Relaxed structures: PtS

In PtS, one Pt atom in 16 (site 2 of 3) was replaced by Sc or Re. All runs used one cell of 32 atoms, in which the atoms and the lattice relaxed.

Sc substituting for Pt (site 2 of 3) in PtS (P42/m), 1 in 16, relaxed in r2SCAN:
32
Lattice="-6.5119 6.4989 0 -6.5255 -6.5124 0 6.5187 0.0068 6.6135" pbc="T T T"
Pt -6.489 -3.284 0.016
Pt -9.518 -1.714 0.014
Pt -3.073 -1.681 0.012
Pt -9.965 1.667 0.012
Pt -3.519 1.7 0.014
Pt -6.549 3.27 0.016
Sc 0 0 0.966
S -5.184 -4.441 1.55
S -1.342 -2.072 1.55
S -7.747 -2.027 1.522
S -5.291 2.013 1.522
Pt -6.519 -0.007 1.679
S -4.507 -1.232 1.825
S -8.53 1.218 1.825
S -2.073 1.306 1.796
S -4.439 5.192 1.796
Pt -1.707 -3.5 3.333
Pt -4.819 -3.013 3.333
Pt -3.248 0.013 3.322
Pt 3.248 -0.013 3.322
Pt -1.675 3.043 3.318
Pt -4.837 3.456 3.318
S -2.061 -5.252 4.833
S -4.464 -1.261 4.833
S 1.993 -1.248 4.825
S -1.993 1.248 4.825
Pt -6.519 -0.007 4.93
Pt 0 0 4.988
S -1.233 -2.027 5.118
S -5.231 2.007 5.104
S 1.233 2.026 5.118
S -1.281 4.492 5.104

Sc substituting for Pt (site 2 of 3) in PtS (P42/m), 1 in 16, relaxed in PBEsol:
32
Lattice="-6.4384 6.4273 0 -6.4549 -6.4438 0 6.4466 0.0082 6.5907" pbc="T T T"
Pt -6.426 -3.265 0.019
Pt -9.444 -1.7 0.018
Pt -3.046 -1.663 0.012
Pt -9.847 1.646 0.012
Pt -3.45 1.683 0.018
Pt -6.467 3.248 0.019
Sc 0 0 0.905
S -5.126 -4.416 1.548
S -7.676 -2.004 1.516
S -1.329 -2.028 1.548
S -5.217 1.988 1.516
Pt -6.447 -0.008 1.672
S -4.459 -1.233 1.822
S -8.435 1.216 1.822
S -2.026 1.293 1.801
S -4.412 5.134 1.801
Pt -1.695 -3.436 3.324
Pt -4.76 -3.008 3.324
Pt -3.204 0.008 3.312
Pt 3.204 -0.008 3.312
Pt -1.661 3.024 3.312
Pt -4.778 3.403 3.312
S -2.034 -5.185 4.805
S -4.421 -1.259 4.805
S 1.964 -1.242 4.813
S -1.964 1.242 4.813
Pt -6.447 -0.008 4.862
Pt 0 0 5.002
S -1.233 -2 5.115
S -5.169 1.973 5.084
S 1.233 2 5.115
S -1.27 4.454 5.084

Re substituting for Pt (site 2 of 3) in PtS (P42/m), 1 in 16, spin-polarized, relaxed in r2SCAN:
{"group": "I-4", "cell": {"a": 9.182, "c": 13.095}, "sites": [["Pt", "2b", 0, 0, 0.5], ["Pt", "4e", 0, 0, 0.2392], ["Pt", "8g", 0.1046, 0.3608, 0.625], ["Pt", "8g", 0.1076, 0.3646, 0.1243], ["Pt", "8g", 0.2468, 0.2504, 0.3749], ["Re", "2a", 0, 0, 0], ["S", "8g", 0.0563, 0.7484, 0.2368], ["S", "8g", 0.0571, 0.7481, 0.0096], ["S", "8g", 0.0577, 0.7513, 0.5118], ["S", "8g", 0.0585, 0.7504, 0.7416]]}

Re substituting for Pt (site 2 of 3) in PtS (P42/m), 1 in 16, spin-polarized, relaxed in PBEsol (doubtful):
{"group": "I-4", "cell": {"a": 9.092, "c": 13.075}, "sites": [["Pt", "2b", 0, 0, 0.5], ["Pt", "4e", 0, 0, 0.2412], ["Pt", "8g", 0.1052, 0.3627, 0.6254], ["Pt", "8g", 0.1085, 0.3669, 0.1241], ["Pt", "8g", 0.2476, 0.2511, 0.375], ["Re", "2a", 0, 0, 0], ["S", "8g", 0.0543, 0.7484, 0.2373], ["S", "8g", 0.0554, 0.7469, 0.0104], ["S", "8g", 0.0568, 0.7511, 0.5122], ["S", "8g", 0.0575, 0.7502, 0.7403]]}

Re substituting for Pt (site 2 of 3) in PtS (P42/m), 1 in 16, spin-polarized, relaxed in r2SCAN+rVV10:
{"group": "I-4", "cell": {"a": 9.147, "c": 13.056}, "sites": [["Pt", "2b", 0, 0, 0.5], ["Pt", "4e", 0, 0, 0.2393], ["Pt", "8g", 0.1046, 0.3612, 0.625], ["Pt", "8g", 0.1078, 0.365, 0.1243], ["Pt", "8g", 0.2468, 0.2505, 0.3749], ["Re", "2a", 0, 0, 0], ["S", "8g", 0.0559, 0.7484, 0.237], ["S", "8g", 0.0566, 0.7479, 0.0095], ["S", "8g", 0.0574, 0.7513, 0.5116], ["S", "8g", 0.0582, 0.7504, 0.7417]]}
